Relaxed structures from a DFT study of P on Ta's site in Ta3N5 (Cmcm)

They can include metastable forms and reference structures, such as a clean host or a free molecule. Learned potentials proposed many of the starting structures, and made any amorphous part.

A periodic cell (N100PTa59, charge -1, atomic moments summing to 0.7 μB), relaxed in r2SCAN:
160
Lattice="5.8084 -5.1308 10.2984 5.8084 -5.1308 -10.2984 13.553 5.1308 0" pbc="T T T"
Ta 15.483 -1.359 -9.678
N 13.552 -1.965 -9.528
N 5.794 -4.649 -9.027
Ta 9.681 -3.112 -7.716
Ta 13.546 -3.104 -7.712
N 11.616 -2.411 -7.715
N 15.484 -2.429 -7.716
N 9.69 -4.66 -6.374
N 13.551 -4.639 -6.366
N 15.477 0.496 -6.38
N 5.993 -4.569 -6.231
N 9.666 -2.001 -5.877
N 13.549 -1.959 -5.896
N 21.329 -1.995 -5.931
N 17.429 -1.931 -5.921
Ta 9.697 -6.51 -5.771
Ta 7.711 -1.356 -5.788
Ta 11.599 -1.368 -5.763
Ta 19.383 -1.423 -5.817
Ta 15.484 -1.335 -5.757
P 6.223 -4.105 -4.642
Ta 9.691 -3.779 -4.523
Ta 13.561 -3.755 -4.521
Ta 17.433 -3.741 -4.521
Ta 15.533 1.418 -4.52
N 7.646 -3.276 -4.397
N 11.618 -3.175 -4.387
N 15.503 -3.158 -4.386
N 3.851 -3.082 -4.381
N 19.373 -3.076 -4.429
N 13.547 1.985 -4.381
N 19.625 -0.453 -3.96
N 9.692 -5.628 -3.923
N 13.559 -5.607 -3.916
N 7.748 -0.51 -3.939
N 11.609 -0.483 -3.921
N 15.522 -0.467 -3.924
N 11.62 -7.836 -2.557
Ta 9.691 -7.155 -2.562
Ta 13.563 -7.146 -2.563
N 9.665 -2.724 -2.604
N 13.555 -2.685 -2.58
N 17.452 -2.651 -2.586
N 21.303 -2.706 -2.574
Ta 3.907 -2.045 -2.628
Ta 11.604 -2.021 -2.578
Ta 15.503 -1.992 -2.583
Ta 19.397 -1.939 -2.568
N 11.61 2.427 -2.566
N 15.467 2.416 -2.551
Ta 13.559 3.108 -2.568
Ta 7.698 -2.006 -2.545
N 5.817 -2.572 -2.411
N 9.681 -5.619 -1.22
N 13.559 -5.603 -1.224
N 17.44 -5.598 -1.226
N 21.297 -5.608 -1.224
N 3.85 -0.472 -1.214
N 7.755 -0.476 -1.213
N 11.603 -0.48 -1.224
N 15.474 -0.472 -1.224
N 19.342 -0.447 -1.227
N 11.618 -3.153 -0.767
N 15.499 -3.154 -0.774
N 19.368 -3.131 -0.78
N 9.677 1.98 -0.75
N 9.682 -8.295 -0.746
N 13.555 -8.281 -0.747
N 3.854 -3.159 -0.744
N 7.769 -3.157 -0.73
N 13.538 1.982 -0.739
Ta 11.62 -8.888 -0.589
Ta 9.683 -3.765 -0.618
Ta 21.291 -3.753 -0.617
Ta 5.799 -3.704 -0.639
Ta 13.56 -3.75 -0.623
Ta 17.439 -3.741 -0.626
Ta 7.745 1.37 -0.604
Ta 11.612 1.37 -0.615
Ta 15.484 1.384 -0.624
Ta 9.676 -6.498 0.635
Ta 13.567 -6.491 0.624
Ta 17.426 -6.485 0.616
Ta 3.873 -1.355 0.6
Ta 7.759 -1.369 0.635
Ta 11.613 -1.367 0.621
Ta 15.489 -1.361 0.613
Ta 19.359 -1.341 0.622
Ta 13.55 3.772 0.626
N 11.623 -7.089 0.773
N 15.501 -7.084 0.763
N 5.814 -1.956 0.765
N 9.691 -1.972 0.771
N 13.553 -1.966 0.758
N 17.424 -1.957 0.754
N 21.29 -1.957 0.756
N 11.612 3.171 0.775
N 15.487 3.169 0.772
N 5.822 -4.638 1.24
N 9.696 -4.647 1.229
N 13.559 -4.636 1.224
N 17.436 -4.629 1.219
N 21.276 -4.64 1.223
N 3.882 0.493 1.233
N 7.749 0.489 1.238
N 11.611 0.487 1.233
N 15.486 0.483 1.229
Ta 11.621 -8.197 2.589
N 9.667 -7.586 2.563
N 13.581 -7.552 2.555
Ta 5.818 -3.121 2.571
Ta 9.685 -3.128 2.602
Ta 13.555 -3.106 2.576
Ta 17.423 -3.104 2.574
Ta 21.288 -3.102 2.58
N 3.888 -2.446 2.571
N 7.756 -2.425 2.582
N 11.622 -2.422 2.583
N 15.489 -2.416 2.574
N 19.347 -2.41 2.57
Ta 11.596 2.025 2.573
Ta 15.515 2.013 2.564
N 13.559 2.71 2.588
N 5.811 -4.647 3.939
N 9.648 -4.641 3.944
N 13.58 -4.639 3.922
N 17.41 -4.647 3.924
N 11.629 0.502 3.935
N 15.492 0.478 3.926
N 11.622 -6.967 4.249
N 5.819 -1.969 4.395
N 13.556 -1.976 4.398
N 17.421 -1.971 4.395
N 21.287 -1.965 4.374
N 9.69 -1.943 4.395
Ta 7.75 -1.361 4.54
Ta 11.623 -1.356 4.539
Ta 15.489 -1.367 4.538
Ta 19.364 -1.374 4.544
Ta 9.718 -6.554 4.589
Ta 5.821 -3.767 5.774
Ta 9.686 -3.768 5.751
Ta 13.559 -3.768 5.776
Ta 17.431 -3.758 5.77
Ta 15.502 1.376 5.767
N 3.879 -3.174 5.918
N 7.752 -3.154 5.923
N 15.489 -3.159 5.918
N 11.623 -3.146 5.916
N 9.721 -5.592 6.402
N 11.653 -0.46 6.383
N 15.471 -0.475 6.382
N 19.374 -0.479 6.393
N 9.686 -2.675 7.736
N 13.556 -2.71 7.727
Ta 11.622 -2.011 7.73
Ta 15.489 -2.017 7.73
N 19.367 -0.474 9.093
N 11.623 -3.147 9.542
Ta 9.684 -3.766 9.678

A periodic cell (N100PTa59, charge +1, atomic moments summing to 0.7 μB), relaxed in r2SCAN:
160
Lattice="5.8084 -5.1308 10.2984 5.8084 -5.1308 -10.2984 13.553 5.1308 0" pbc="T T T"
Ta 15.488 -1.364 -9.685
N 13.551 -1.964 -9.524
N 5.798 -4.662 -9.051
Ta 9.651 -3.122 -7.717
Ta 13.536 -3.107 -7.711
N 11.593 -2.419 -7.704
N 15.478 -2.436 -7.719
N 9.627 -4.656 -6.369
N 13.54 -4.649 -6.365
N 15.536 0.471 -6.375
N 5.818 -4.536 -6.238
N 9.628 -2.021 -5.852
N 13.533 -1.967 -5.884
N 17.413 -1.968 -5.924
N 21.304 -1.973 -5.923
Ta 9.675 -6.498 -5.764
Ta 11.587 -1.388 -5.771
Ta 15.485 -1.37 -5.769
Ta 19.358 -1.4 -5.814
Ta 7.728 -1.34 -5.749
P 5.819 -4.018 -4.659
Ta 9.619 -3.765 -4.505
Ta 13.537 -3.768 -4.52
Ta 17.425 -3.741 -4.525
Ta 15.531 1.367 -4.509
N 4.329 -3.202 -4.395
N 7.317 -3.212 -4.393
N 11.56 -3.229 -4.395
N 15.489 -3.176 -4.383
N 19.36 -3.04 -4.428
N 13.604 1.886 -4.39
N 19.363 -0.376 -3.959
N 9.621 -5.617 -3.919
N 13.552 -5.615 -3.914
N 7.794 -0.488 -3.924
N 11.589 -0.509 -3.925
N 15.546 -0.487 -3.924
N 11.613 -7.842 -2.562
Ta 9.667 -7.152 -2.563
Ta 13.552 -7.149 -2.563
N 9.609 -2.751 -2.635
N 13.529 -2.689 -2.592
N 17.44 -2.665 -2.583
N 21.276 -2.672 -2.581
Ta 11.582 -2.046 -2.587
Ta 15.495 -2.022 -2.576
Ta 19.36 -1.902 -2.58
N 11.648 2.438 -2.59
N 15.566 2.379 -2.641
Ta 13.598 3.085 -2.583
Ta 3.96 -1.987 -2.534
Ta 7.673 -1.981 -2.53
N 5.816 -2.476 -2.271
N 9.669 -5.618 -1.221
N 13.554 -5.607 -1.225
N 17.434 -5.6 -1.221
N 21.29 -5.608 -1.225
N 3.876 -0.469 -1.198
N 7.76 -0.465 -1.194
N 11.597 -0.488 -1.237
N 15.501 -0.492 -1.223
N 19.365 -0.435 -1.206
N 9.671 -8.302 -0.764
N 13.553 -8.29 -0.756
N 11.599 -3.153 -0.778
N 15.489 -3.164 -0.772
N 19.358 -3.117 -0.784
N 9.695 1.976 -0.766
N 13.577 1.973 -0.776
N 3.857 -3.154 -0.709
N 7.769 -3.15 -0.701
Ta 11.617 -8.897 -0.629
Ta 9.669 -3.773 -0.603
Ta 13.546 -3.754 -0.623
Ta 21.279 -3.75 -0.626
Ta 5.816 -3.708 -0.578
Ta 17.44 -3.744 -0.621
Ta 7.751 1.381 -0.599
Ta 11.628 1.365 -0.631
Ta 15.51 1.352 -0.606
Ta 9.668 -6.502 0.625
Ta 13.56 -6.491 0.622
Ta 17.424 -6.485 0.62
Ta 3.867 -1.365 0.642
Ta 11.619 -1.363 0.609
Ta 15.494 -1.378 0.619
Ta 19.366 -1.352 0.625
Ta 13.556 3.754 0.609
N 11.615 -7.101 0.742
Ta 7.758 -1.361 0.65
N 15.493 -7.09 0.758
N 9.694 -1.964 0.784
N 13.555 -1.973 0.758
N 17.433 -1.968 0.773
N 21.291 -1.97 0.756
N 5.814 -1.944 0.802
N 11.618 3.16 0.759
N 15.486 3.16 0.78
N 9.692 -4.65 1.234
N 13.54 -4.638 1.225
N 17.442 -4.633 1.226
N 21.285 -4.644 1.22
N 3.862 0.493 1.239
N 7.751 0.498 1.244
N 11.637 0.487 1.216
N 15.485 0.474 1.226
N 5.814 -4.645 1.267
Ta 11.612 -8.236 2.519
N 9.674 -7.569 2.552
N 13.555 -7.557 2.551
Ta 5.816 -3.118 2.591
Ta 9.696 -3.103 2.583
Ta 13.553 -3.102 2.575
Ta 17.435 -3.111 2.584
Ta 21.317 -3.132 2.577
N 3.875 -2.445 2.585
N 7.756 -2.429 2.595
N 11.629 -2.413 2.589
N 15.5 -2.428 2.588
N 19.383 -2.424 2.596
Ta 11.598 2.017 2.57
Ta 15.499 2.012 2.577
N 13.549 2.722 2.587
N 5.838 -4.665 3.947
N 17.402 -4.662 3.927
N 9.718 -4.642 3.93
N 13.529 -4.641 3.924
N 11.62 0.488 3.927
N 15.486 0.483 3.931
N 11.615 -6.913 4.211
N 5.804 -1.98 4.412
N 9.687 -1.978 4.412
N 13.566 -1.98 4.408
N 17.45 -1.981 4.418
N 21.348 -2.025 4.448
Ta 7.739 -1.37 4.543
Ta 11.628 -1.359 4.542
Ta 15.504 -1.366 4.541
Ta 19.39 -1.387 4.533
Ta 9.697 -6.474 4.555
Ta 5.812 -3.778 5.784
Ta 17.434 -3.782 5.773
Ta 9.684 -3.746 5.792
Ta 13.564 -3.745 5.787
Ta 15.489 1.385 5.775
N 3.868 -3.179 5.922
N 7.742 -3.162 5.923
N 11.624 -3.161 5.93
N 15.505 -3.16 5.919
N 9.632 -5.621 6.377
N 11.659 -0.465 6.381
N 15.469 -0.47 6.38
N 19.386 -0.514 6.381
N 9.686 -2.696 7.728
N 13.565 -2.695 7.726
Ta 11.631 -2.006 7.735
Ta 15.506 -2.011 7.726
N 19.393 -0.491 9.072
N 11.624 -3.146 9.542
Ta 9.687 -3.751 9.694

A periodic cell (N100PTa59, charge +3, atomic moments summing to 0.7 μB), relaxed in r2SCAN:
160
Lattice="5.8084 -5.1308 10.2984 5.8084 -5.1308 -10.2984 13.553 5.1308 0" pbc="T T T"
Ta 15.499 -1.369 -9.666
N 13.559 -1.968 -9.527
N 5.795 -4.651 -8.991
Ta 9.677 -3.107 -7.682
Ta 13.55 -3.105 -7.704
N 11.613 -2.416 -7.707
N 15.492 -2.436 -7.717
N 9.685 -4.662 -6.36
N 13.561 -4.646 -6.364
N 15.477 0.475 -6.359
N 5.881 -4.533 -6.117
N 9.653 -2.006 -5.864
N 13.55 -1.964 -5.892
N 21.33 -1.992 -5.934
N 17.433 -1.943 -5.917
Ta 9.688 -6.514 -5.751
Ta 11.597 -1.387 -5.766
Ta 19.372 -1.45 -5.803
Ta 7.703 -1.327 -5.807
Ta 15.494 -1.366 -5.744
P 6.275 -4.165 -4.575
Ta 9.695 -3.785 -4.53
Ta 13.561 -3.756 -4.517
Ta 17.43 -3.747 -4.512
Ta 15.284 1.397 -4.506
N 7.64 -3.303 -4.356
N 11.617 -3.18 -4.38
N 15.505 -3.16 -4.379
N 19.375 -3.073 -4.431
N 13.485 1.872 -4.382
N 7.757 -0.501 -3.959
N 9.698 -5.626 -3.914
N 13.552 -5.61 -3.909
N 11.572 -0.494 -3.923
N 15.525 -0.473 -3.912
N 19.713 -0.506 -3.935
N 5.12 -3.221 -3.721
N 5.723 -2.504 -2.734
N 15.54 2.447 -2.704
N 11.616 -7.856 -2.55
Ta 9.688 -7.158 -2.559
Ta 13.544 -7.137 -2.555
N 9.662 -2.663 -2.617
N 13.565 -2.683 -2.573
N 17.46 -2.677 -2.576
N 21.31 -2.737 -2.561
Ta 7.796 -1.969 -2.57
Ta 11.636 -2.012 -2.575
Ta 15.518 -2 -2.576
Ta 19.405 -1.974 -2.553
N 11.624 2.473 -2.575
Ta 3.791 -1.799 -2.476
Ta 13.534 3.151 -2.525
N 9.667 -5.607 -1.227
N 13.549 -5.603 -1.21
N 17.429 -5.601 -1.21
N 21.295 -5.608 -1.208
N 7.715 -0.463 -1.233
N 11.646 -0.468 -1.233
N 15.526 -0.475 -1.219
N 19.32 -0.461 -1.22
N 3.776 -0.418 -1.174
N 7.683 -3.156 -0.828
N 11.594 -3.161 -0.781
N 15.499 -3.154 -0.757
N 3.889 -3.125 -0.774
N 9.692 1.969 -0.759
N 13.597 1.978 -0.779
N 9.688 -8.281 -0.733
N 13.542 -8.265 -0.727
N 19.376 -3.126 -0.749
Ta 11.619 -8.872 -0.557
Ta 9.653 -3.753 -0.628
Ta 21.309 -3.758 -0.602
Ta 13.548 -3.745 -0.624
Ta 17.432 -3.749 -0.615
Ta 7.745 1.397 -0.61
Ta 11.634 1.381 -0.621
Ta 15.525 1.354 -0.59
Ta 5.782 -3.783 -0.505
Ta 9.664 -6.482 0.614
Ta 13.54 -6.472 0.638
Ta 17.439 -6.479 0.639
Ta 11.619 -1.357 0.604
Ta 15.5 -1.384 0.617
Ta 19.371 -1.408 0.626
Ta 7.727 -1.337 0.615
N 9.664 -1.951 0.722
Ta 3.871 -1.355 0.687
Ta 13.564 3.774 0.656
N 11.606 -7.088 0.8
N 15.488 -7.086 0.782
N 5.806 -1.962 0.779
N 13.555 -1.958 0.75
N 17.436 -1.975 0.785
N 21.3 -1.975 0.773
N 11.634 3.161 0.765
N 15.499 3.167 0.788
N 5.822 -4.653 1.245
N 21.312 -4.65 1.245
N 9.646 -4.615 1.21
N 13.533 -4.623 1.229
N 17.453 -4.632 1.236
N 7.74 0.494 1.231
N 11.623 0.489 1.22
N 15.519 0.482 1.218
N 3.898 0.5 1.256
Ta 9.675 -3.053 2.534
Ta 11.617 -8.199 2.626
N 9.657 -7.553 2.571
N 13.559 -7.565 2.579
Ta 5.836 -3.096 2.605
Ta 13.544 -3.085 2.57
Ta 17.422 -3.105 2.593
Ta 21.312 -3.148 2.605
N 3.894 -2.43 2.573
N 7.748 -2.381 2.576
N 11.61 -2.386 2.566
N 15.492 -2.418 2.586
N 19.387 -2.412 2.607
Ta 11.598 2.011 2.571
Ta 15.512 2.01 2.58
N 13.565 2.708 2.597
N 5.869 -4.657 3.926
N 17.367 -4.654 3.929
N 9.64 -4.576 3.882
N 13.563 -4.624 3.915
N 11.611 0.495 3.934
N 15.495 0.479 3.924
N 11.595 -6.937 4.272
Ta 9.716 -6.371 4.387
N 5.818 -1.998 4.409
N 9.681 -1.996 4.419
N 13.546 -1.974 4.402
N 17.439 -1.959 4.415
N 21.37 -2.05 4.522
Ta 7.748 -1.358 4.55
Ta 11.62 -1.352 4.539
Ta 15.488 -1.358 4.537
Ta 19.377 -1.357 4.513
Ta 5.821 -3.77 5.801
Ta 17.332 -3.792 5.761
Ta 9.673 -3.719 5.799
Ta 13.536 -3.747 5.773
Ta 15.505 1.374 5.775
N 3.883 -3.173 5.92
N 7.743 -3.158 5.936
N 11.61 -3.152 5.93
N 15.46 -3.145 5.928
N 9.676 -5.659 6.285
N 11.644 -0.466 6.385
N 15.464 -0.472 6.381
N 19.358 -0.514 6.368
N 9.674 -2.703 7.737
N 13.546 -2.693 7.736
Ta 11.621 -2 7.739
Ta 15.483 -1.995 7.744
N 19.38 -0.469 9.108
N 11.615 -3.143 9.551
Ta 9.677 -3.669 9.752

A periodic cell (N50PTa29, charge +4), relaxed in r2SCAN:
80
Lattice="0 -10.2616 0 0 0 10.2984 -9.6807 -5.1308 0" pbc="T T T"
Ta -7.787 -11.613 0.611
Ta -3.934 -11.641 0.606
Ta -9.667 -6.571 0.638
Ta -5.789 -6.503 0.607
N -5.871 -12.252 0.731
Ta -1.961 -6.472 0.679
N -1.972 -1.971 0.735
N -7.728 -7.128 0.753
N -3.872 -7.107 0.759
N -0.029 -7.104 0.815
N -7.732 -9.784 1.211
N -3.857 -9.778 1.2
N -5.867 -4.646 1.195
N -1.895 -4.613 1.23
N -0.049 -9.824 1.337
Ta -1.994 -3.066 2.549
N -7.775 -12.708 2.582
Ta -7.723 -8.253 2.56
Ta -3.881 -8.294 2.589
Ta -0.024 -8.22 2.648
N -5.786 -7.573 2.578
N -1.974 -7.54 2.562
Ta -5.854 -3.124 2.571
N -3.92 -2.415 2.557
N -0.005 -2.393 2.581
N -7.776 -9.799 3.903
N -3.931 -9.811 3.906
N -5.761 -4.684 3.896
N -1.987 -4.58 3.888
N -9.541 -14.84 4.139
N -0.063 -7.031 4.342
N -5.856 -12.295 4.426
N -7.723 -7.157 4.379
Ta -1.933 -6.378 4.391
N -1.962 -1.975 4.395
Ta -7.801 -11.629 4.474
Ta -3.915 -11.642 4.529
N -3.814 -7.206 4.506
Ta -5.798 -6.516 4.491
Ta -0.001 -1.466 4.48
P -9.16 -14.457 5.663
Ta -5.79 -3.807 5.745
Ta -7.848 -8.929 5.762
Ta -4.093 -8.886 5.766
Ta -1.972 -3.714 5.798
N -7.823 -13.607 5.936
N -5.893 -8.431 5.901
N -3.885 -3.183 5.921
N -0.034 -3.066 5.876
N -7.884 -10.807 6.328
N -5.822 -5.673 6.329
N -1.938 -5.647 6.277
N -3.833 -10.749 6.358
N -0.666 -8.281 6.417
N -9.396 -5.605 6.372
N -0.173 -7.594 7.375
N -3.852 -7.819 7.568
N -5.828 -12.906 7.668
Ta -7.674 -12.257 7.723
Ta -3.866 -12.234 7.711
N -7.755 -7.85 7.71
Ta -5.843 -7.126 7.748
N -1.926 -2.667 7.723
Ta -9.661 -7.073 7.763
Ta -2.105 -6.888 7.826
N -7.775 -10.751 9.06
N -3.874 -10.732 9.066
N -5.816 -5.614 9.054
N -2.154 -5.532 9.123
N -0.046 -0.462 9.116
N -7.871 -13.452 9.418
N -9.677 -8.261 9.543
N -5.772 -8.302 9.499
N -1.889 -8.239 9.464
N -3.931 -3.147 9.522
Ta -7.733 -8.887 9.658
Ta -3.842 -8.901 9.693
Ta -5.865 -3.754 9.679
Ta -1.979 -3.655 9.711
Ta -0.054 -8.939 9.899

A periodic cell (N100PTa59, charge +4), relaxed in r2SCAN:
160
Lattice="5.8084 -5.1308 10.2984 5.8084 -5.1308 -10.2984 13.553 5.1308 0" pbc="T T T"
Ta 15.497 -1.378 -9.661
N 13.555 -1.979 -9.523
N 5.791 -4.66 -8.99
Ta 9.677 -3.108 -7.67
Ta 13.547 -3.111 -7.696
N 11.607 -2.422 -7.701
N 15.489 -2.444 -7.714
N 9.687 -4.669 -6.353
N 13.561 -4.652 -6.358
N 15.47 0.469 -6.355
N 5.963 -4.572 -6.159
N 9.648 -2.005 -5.856
N 13.548 -1.969 -5.891
N 21.327 -2.005 -5.921
N 17.429 -1.948 -5.915
Ta 19.366 -1.474 -5.807
Ta 11.597 -1.389 -5.76
Ta 7.698 -1.337 -5.813
Ta 9.682 -6.524 -5.74
Ta 15.492 -1.372 -5.738
P 6.35 -4.196 -4.63
Ta 9.721 -3.798 -4.533
Ta 13.566 -3.762 -4.512
Ta 17.428 -3.755 -4.504
Ta 15.266 1.39 -4.509
N 11.626 -3.179 -4.372
N 15.505 -3.159 -4.375
N 19.369 -3.074 -4.422
N 13.47 1.867 -4.384
N 7.679 -3.328 -4.343
N 7.692 -0.521 -3.96
N 9.71 -5.634 -3.907
N 13.552 -5.614 -3.904
N 5.164 -3.143 -3.851
N 11.572 -0.497 -3.919
N 15.526 -0.474 -3.908
N 19.666 -0.484 -3.925
N 5.653 -2.438 -2.917
N 15.51 2.458 -2.703
Ta 9.681 -7.165 -2.553
N 13.568 -2.687 -2.564
N 17.457 -2.684 -2.567
N 21.3 -2.734 -2.555
N 9.676 -2.642 -2.607
Ta 7.837 -1.974 -2.57
Ta 11.652 -2.006 -2.567
Ta 15.518 -2.001 -2.571
N 11.614 2.462 -2.569
N 11.611 -7.864 -2.544
Ta 13.54 -7.141 -2.55
Ta 19.394 -1.974 -2.537
Ta 3.706 -1.747 -2.451
Ta 13.514 3.149 -2.52
N 9.661 -5.611 -1.223
N 13.546 -5.605 -1.206
N 17.424 -5.61 -1.203
N 21.289 -5.617 -1.204
N 7.727 -0.474 -1.231
N 11.651 -0.473 -1.225
N 15.527 -0.476 -1.216
N 19.308 -0.475 -1.198
N 3.669 -0.401 -1.146
N 7.635 -3.183 -0.883
N 11.584 -3.174 -0.778
N 3.923 -3.118 -0.83
N 9.686 1.962 -0.753
N 13.6 1.963 -0.772
N 9.683 -8.288 -0.73
N 13.53 -8.259 -0.719
N 15.493 -3.154 -0.748
N 19.37 -3.133 -0.741
Ta 11.613 -8.878 -0.559
Ta 9.647 -3.76 -0.628
Ta 17.421 -3.758 -0.609
Ta 21.305 -3.769 -0.599
Ta 13.543 -3.75 -0.621
Ta 15.527 1.348 -0.583
Ta 7.74 1.392 -0.609
Ta 11.629 1.375 -0.614
Ta 5.776 -3.819 -0.435
Ta 9.654 -6.49 0.615
Ta 13.528 -6.474 0.641
Ta 17.437 -6.485 0.647
Ta 11.605 -1.364 0.61
Ta 15.494 -1.392 0.623
Ta 19.363 -1.445 0.642
Ta 7.714 -1.333 0.62
N 9.644 -1.964 0.713
Ta 3.869 -1.35 0.709
Ta 13.565 3.762 0.661
N 11.596 -7.095 0.806
N 15.478 -7.093 0.79
N 5.798 -1.975 0.79
N 13.545 -1.959 0.754
N 17.426 -1.989 0.793
N 21.297 -1.987 0.782
N 11.634 3.152 0.768
N 15.504 3.154 0.79
N 21.312 -4.659 1.247
N 9.624 -4.62 1.207
N 13.519 -4.626 1.233
N 17.445 -4.642 1.242
N 7.727 0.485 1.236
N 11.604 0.481 1.226
N 15.54 0.48 1.218
N 5.813 -4.681 1.284
N 3.923 0.5 1.268
Ta 9.663 -3.058 2.532
Ta 11.614 -8.22 2.614
N 9.658 -7.562 2.577
N 13.546 -7.559 2.588
Ta 21.307 -3.159 2.61
Ta 5.834 -3.097 2.634
Ta 13.533 -3.089 2.567
Ta 17.408 -3.115 2.602
N 3.89 -2.427 2.582
N 7.74 -2.386 2.584
N 11.597 -2.391 2.565
N 15.479 -2.425 2.589
N 19.379 -2.427 2.614
Ta 11.592 2.001 2.574
Ta 15.514 1.998 2.589
N 13.565 2.698 2.602
N 5.863 -4.66 3.94
N 17.354 -4.66 3.935
N 9.643 -4.585 3.879
N 13.546 -4.639 3.916
N 11.607 0.489 3.941
N 15.483 0.472 3.93
N 11.577 -7.011 4.337
Ta 9.7 -6.381 4.381
N 5.814 -2.006 4.422
N 9.675 -2.005 4.424
N 13.533 -1.991 4.407
N 17.426 -1.963 4.418
N 21.362 -2.05 4.527
Ta 11.612 -1.357 4.543
Ta 15.476 -1.365 4.542
Ta 19.363 -1.364 4.518
Ta 7.747 -1.363 4.558
Ta 5.816 -3.776 5.818
Ta 13.518 -3.753 5.774
Ta 17.32 -3.796 5.766
Ta 9.669 -3.72 5.797
Ta 15.498 1.366 5.787
N 3.877 -3.18 5.93
N 7.739 -3.166 5.943
N 11.6 -3.157 5.937
N 15.443 -3.159 5.933
N 9.684 -5.664 6.281
N 11.64 -0.473 6.39
N 15.454 -0.482 6.386
N 19.344 -0.523 6.373
N 9.667 -2.711 7.746
N 13.537 -2.707 7.742
Ta 11.612 -2.005 7.747
Ta 15.473 -2.005 7.748
N 19.374 -0.48 9.115
N 11.608 -3.155 9.557
Ta 9.667 -3.652 9.768

A periodic cell (N50PTa29, charge +3, atomic moments summing to 0.7 μB), relaxed in r2SCAN:
80
Lattice="0 -10.2616 0 0 0 10.2984 -9.6807 -5.1308 0" pbc="T T T"
Ta -7.744 -11.647 0.628
Ta -3.898 -11.642 0.628
Ta -5.779 -6.517 0.631
Ta -1.927 -6.516 0.628
Ta -9.678 -6.555 0.667
N -9.678 -12.288 0.754
N -5.835 -12.263 0.768
N -7.733 -7.126 0.764
N -3.842 -7.126 0.77
N -1.95 -1.992 0.766
N -7.683 -9.81 1.246
N -3.826 -9.795 1.236
N -0.002 -9.804 1.215
N -5.853 -4.666 1.236
N -1.993 -4.675 1.246
Ta -0.004 -8.256 2.546
N -0.001 -2.465 2.542
N -7.789 -12.665 2.615
Ta -7.672 -8.29 2.566
Ta -3.844 -8.265 2.588
N -5.767 -7.609 2.579
N -1.889 -7.523 2.612
Ta -2.022 -3.156 2.565
Ta -5.854 -3.14 2.592
N -3.917 -2.476 2.586
N -9.678 -15.016 3.898
N -7.816 -9.779 3.947
N -3.832 -9.787 3.939
N -5.853 -4.658 3.942
N -1.857 -4.644 3.947
N -5.83 -12.233 4.419
N -7.716 -7.125 4.359
N -3.849 -7.103 4.41
Ta -9.677 -6.708 4.378
N -1.961 -1.989 4.366
Ta -3.881 -11.643 4.545
Ta -7.709 -11.617 4.561
N -0.003 -7.278 4.593
Ta -5.791 -6.512 4.557
Ta -1.965 -6.483 4.551
N -0.004 -9.939 5.257
Ta -7.716 -8.86 5.793
Ta -3.786 -8.908 5.775
Ta -5.894 -3.771 5.781
Ta -1.966 -3.729 5.792
N -7.847 -13.42 5.939
N -5.783 -8.305 5.918
N -1.834 -8.291 5.943
P -0.006 -8.349 5.914
N -3.89 -3.181 5.914
N -9.673 -8.08 5.959
N -3.833 -10.755 6.382
N -7.724 -10.71 6.391
N -5.842 -5.623 6.386
N -1.969 -5.579 6.388
N 0 -7.86 7.515
N -5.819 -12.952 7.704
Ta -3.875 -12.286 7.725
Ta -7.673 -12.25 7.733
N -3.856 -7.822 7.716
Ta -5.791 -7.158 7.727
Ta -1.996 -7.115 7.732
N -7.719 -7.859 7.773
N -1.953 -2.713 7.764
Ta -9.675 -7.302 7.948
N 0.001 -0.526 8.993
N -7.745 -10.752 9.095
N -3.876 -10.766 9.092
N -5.807 -5.638 9.092
N -1.93 -5.617 9.095
N -7.784 -13.432 9.492
N -1.891 -8.295 9.498
N -3.918 -3.191 9.541
N -9.679 -8.357 9.579
N -5.758 -8.32 9.551
Ta -7.654 -8.916 9.704
Ta -3.832 -8.918 9.694
Ta 0 -8.932 9.685
Ta -5.847 -3.791 9.698
Ta -2.026 -3.785 9.71

A periodic cell (N50PTa29, charge +4), relaxed in HSE06:
80
Lattice="0 -10.2616 0 0 0 10.2984 -9.6807 -5.1308 0" pbc="T T T"
Ta -7.751 -11.592 0.631
Ta -3.897 -11.639 0.617
Ta -9.668 -6.535 0.631
Ta -5.799 -6.494 0.625
N -0.013 -7.088 0.749
Ta -1.972 -6.48 0.675
N -5.834 -12.238 0.772
N -7.736 -7.125 0.784
N -3.889 -7.098 0.784
N -1.949 -1.979 0.761
N -7.74 -9.762 1.228
N -3.857 -9.773 1.216
N -5.846 -4.638 1.221
N -1.936 -4.617 1.22
N -9.642 -14.921 1.254
Ta -0.012 -8.253 2.461
N -1.957 -7.516 2.548
N -7.783 -12.675 2.594
Ta -3.889 -8.283 2.598
Ta -7.763 -8.244 2.6
N -5.804 -7.581 2.612
Ta -5.846 -3.111 2.576
Ta -1.975 -3.074 2.575
N -3.908 -2.417 2.594
N -0.02 -2.344 2.613
N -7.876 -9.824 3.937
N -3.942 -9.804 3.925
N -5.781 -4.657 3.931
N -1.962 -4.625 3.9
N -0.33 -9.633 4.025
N -7.76 -7.094 4.393
Ta -1.966 -6.424 4.407
N -1.963 -2.018 4.43
N -5.874 -12.274 4.459
Ta -7.777 -11.681 4.545
Ta -3.895 -11.637 4.546
N -0.092 -7.336 4.463
N -3.828 -7.188 4.5
Ta -5.837 -6.488 4.497
Ta -0.034 -1.318 4.523
N -0.568 -8.602 5.004
Ta -7.864 -8.918 5.76
Ta -4.113 -8.886 5.763
Ta -5.788 -3.799 5.784
Ta -1.952 -3.738 5.806
N -5.906 -8.409 5.918
N -3.87 -3.197 5.941
N -0.037 -2.989 5.894
N -7.803 -13.557 6.012
N -5.822 -5.657 6.344
N -1.854 -5.72 6.281
P -9.283 -14.151 6.363
N -7.872 -10.776 6.356
N -3.853 -10.745 6.365
N -9.495 -5.483 6.405
N -3.763 -7.784 7.539
N -0.075 -8.021 7.594
N -5.811 -12.878 7.706
Ta -3.845 -12.232 7.728
N -7.744 -7.799 7.724
N -1.918 -2.687 7.723
Ta -7.658 -12.226 7.782
Ta -9.659 -7.073 7.763
Ta -5.829 -7.114 7.761
Ta -1.956 -6.994 7.83
N -7.728 -10.718 9.09
N -3.85 -10.729 9.093
N -5.811 -5.605 9.085
N -1.97 -5.577 9.088
N -0.043 -0.464 9.116
N -7.779 -13.408 9.499
N -5.763 -8.273 9.498
N -9.668 -8.246 9.537
N -3.892 -3.14 9.537
N -1.928 -8.24 9.556
Ta -7.728 -8.855 9.691
Ta -3.839 -8.899 9.727
Ta -0.017 -8.892 9.723
Ta -5.825 -3.744 9.709
Ta -1.951 -3.693 9.714
